Relaxed structures: RbK2TlCl4

In RbK2TlCl4, every Cl atom was replaced by Br or I. Each began in the structure of RbK2TlCl4, and the atoms and the lattice relaxed within its symmetry.

RbK2TlCl4 (P2/m), relaxed in vdW-DF-cx (SIESTA):
{"group": "P2/m", "cell": {"a": 7.828, "b": 4.53, "c": 7.877, "beta": 109.36}, "sites": [["Cl", "2m", 0.249, 0, 0.7405], ["Cl", "2n", 0.2563, 0.5, 0.2608], ["K", "1f", 0, 0.5, 0.5], ["K", "1g", 0.5, 0, 0.5], ["Rb", "1a", 0, 0, 0], ["Tl", "1e", 0.5, 0.5, 0]]}

RbK2TlBr4 (P2/m), relaxed in PBEsol (our DFT code):
{"group": "P2/m", "cell": {"a": 8.1, "b": 4.682, "c": 8.129, "beta": 109.39}, "sites": [["Br", "2m", 0.2525, 0, 0.7444], ["Br", "2n", 0.2578, 0.5, 0.2586], ["K", "1f", 0, 0.5, 0.5], ["K", "1g", 0.5, 0, 0.5], ["Rb", "1a", 0, 0, 0], ["Tl", "1e", 0.5, 0.5, 0]]}

RbK2TlBr4 (P2/m), relaxed in WC (GPAW):
{"group": "P2/m", "cell": {"a": 8.108, "b": 4.687, "c": 8.137, "beta": 109.39}, "sites": [["Br", "2m", 0.2535, 0, 0.7454], ["Br", "2n", 0.2584, 0.5, 0.2581], ["K", "1f", 0, 0.5, 0.5], ["K", "1g", 0.5, 0, 0.5], ["Rb", "1a", 0, 0, 0], ["Tl", "1e", 0.5, 0.5, 0]]}

RbK2TlBr4 (P2/m), relaxed in HSE06 (our DFT code):
{"group": "P2/m", "cell": {"a": 8.274, "b": 4.782, "c": 8.301, "beta": 109.39}, "sites": [["Br", "2m", 0.2505, 0, 0.7426], ["Br", "2n", 0.2565, 0.5, 0.2594], ["K", "1f", 0, 0.5, 0.5], ["K", "1g", 0.5, 0, 0.5], ["Rb", "1a", 0, 0, 0], ["Tl", "1e", 0.5, 0.5, 0]]}

RbK2TlI4 (P2/m), relaxed in WC (GPAW):
{"group": "P2/m", "cell": {"a": 8.636, "b": 4.987, "c": 8.652, "beta": 109.41}, "sites": [["I", "2m", 0.2577, 0, 0.75], ["I", "2n", 0.2601, 0.5, 0.2557], ["K", "1f", 0, 0.5, 0.5], ["K", "1g", 0.5, 0, 0.5], ["Rb", "1a", 0, 0, 0], ["Tl", "1e", 0.5, 0.5, 0]]}

RbK2TlI4 (P2/m), relaxed in HSE06 (our DFT code):
{"group": "P2/m", "cell": {"a": 8.826, "b": 5.097, "c": 8.845, "beta": 109.41}, "sites": [["I", "2m", 0.2538, 0, 0.7464], ["I", "2n", 0.2578, 0.5, 0.2573], ["K", "1f", 0, 0.5, 0.5], ["K", "1g", 0.5, 0, 0.5], ["Rb", "1a", 0, 0, 0], ["Tl", "1e", 0.5, 0.5, 0]]}

RbK2TlI4 (P2/m), relaxed in vdW-DF-cx (SIESTA):
{"group": "P2/m", "cell": {"a": 8.697, "b": 5.027, "c": 8.749, "beta": 109.37}, "sites": [["I", "2m", 0.2548, 0, 0.7469], ["I", "2n", 0.2587, 0.5, 0.2574], ["K", "1f", 0, 0.5, 0.5], ["K", "1g", 0.5, 0, 0.5], ["Rb", "1a", 0, 0, 0], ["Tl", "1e", 0.5, 0.5, 0]]}

RbK2TlBr4 (P2/m), held on the lattice of RbK2TlCl4, relaxed in r2SCAN (our DFT code):
{"group": "P2/m", "cell": {"a": 7.821, "b": 4.52, "c": 7.882, "beta": 109.3}, "sites": [["Br", "2m", 0.2489, 0, 0.7392], ["Br", "2n", 0.257, 0.5, 0.2625], ["K", "1f", 0, 0.5, 0.5], ["K", "1g", 0.5, 0, 0.5], ["Rb", "1a", 0, 0, 0], ["Tl", "1e", 0.5, 0.5, 0]]}

RbK2TlBr4 (P2/m), held on the lattice of RbK2TlCl4, relaxed in PBEsol (our DFT code):
{"group": "P2/m", "cell": {"a": 7.746, "b": 4.478, "c": 7.782, "beta": 109.36}, "sites": [["Br", "2m", 0.2503, 0, 0.741], ["Br", "2n", 0.2575, 0.5, 0.2613], ["K", "1f", 0, 0.5, 0.5], ["K", "1g", 0.5, 0, 0.5], ["Rb", "1a", 0, 0, 0], ["Tl", "1e", 0.5, 0.5, 0]]}

RbK2TlBr4 (P2/m), held on the lattice of RbK2TlCl4, relaxed in WC (GPAW):
{"group": "P2/m", "cell": {"a": 7.745, "b": 4.478, "c": 7.781, "beta": 109.36}, "sites": [["Br", "2m", 0.2508, 0, 0.7414], ["Br", "2n", 0.2579, 0.5, 0.2612], ["K", "1f", 0, 0.5, 0.5], ["K", "1g", 0.5, 0, 0.5], ["Rb", "1a", 0, 0, 0], ["Tl", "1e", 0.5, 0.5, 0]]}

RbK2TlBr4 (P2/m), held on the lattice of RbK2TlCl4, relaxed in HSE06 (our DFT code):
{"group": "P2/m", "cell": {"a": 7.904, "b": 4.568, "c": 7.936, "beta": 109.36}, "sites": [["Br", "2m", 0.2491, 0, 0.74], ["Br", "2n", 0.2566, 0.5, 0.2615], ["K", "1f", 0, 0.5, 0.5], ["K", "1g", 0.5, 0, 0.5], ["Rb", "1a", 0, 0, 0], ["Tl", "1e", 0.5, 0.5, 0]]}
